Trigonal BaLaSn2O6 from first principles

BaLaSn2O6 was modelled from SrLaSn2O6 (R32; itself made from SrLaFe2O6 by substitution) by replacing Sr by Ba.

Method
VASP relaxed the cell in PBE, with PBE PAW potentials (O, Sn_d, Ba_sv, La), a 520 eV cutoff, Gaussian smearing of 0.1 eV. A copy was also relaxed with the machine-learned potential SevenNet-l3i5.

Computing times, on virtual CPUs of a shared server
Method | k-points | One run
PBE (VASP) | 7×7×7 | 3.2 min on 2 CPUs
SevenNet-l3i5 | n/a | under 1 s on 1 CPU
One run is the wall time to compute the 10-atom cell from scratch, at fixed geometry with those k-points, plus any analysis of its bands, orbitals and charges, which differs between methods.

A machine-learned potential finds that this structure, once disturbed, distorts and gains at least 24 meV per atom. The density of states is a broadened average over interpolated bands, and can be 20% or more from the value at the Fermi level itself.

Structure
The crystal is trigonal (R32). Its primitive cell in POSCAR format:
BaLaSn2O6
1.0
3.0011 1.7327 4.8541
-3.0011 1.7327 4.8541
0 -3.4653 4.8541
O Ba Sn La
6 1 2 1
Direct
0.4451 0.5549 0
0.5549 0 0.4451
0 0.4451 0.5549
0.9002 0.5 0.0998
0.5 0.0998 0.9002
0.0998 0.9002 0.5
0 0 0
0.2502 0.2502 0.2502
0.7498 0.7498 0.7498
0.5 0.5 0.5

Properties
Formation energy (eV/atom): PBE gives −2.237, SevenNet-l3i5 gives −2.235
Volume per atom (Å³): PBE gives 15.14, SevenNet-l3i5 gives 15.00
Density of states at E_F (states/eV per atom): PBE gives 0.11

It has no band gap in PBE, and the states at the Fermi level are mainly Sn s and O p.

Stability
At 0 K, SevenNet-l3i5 finds it unstable, with imaginary vibration at the zone centre (down to 118i cm⁻¹).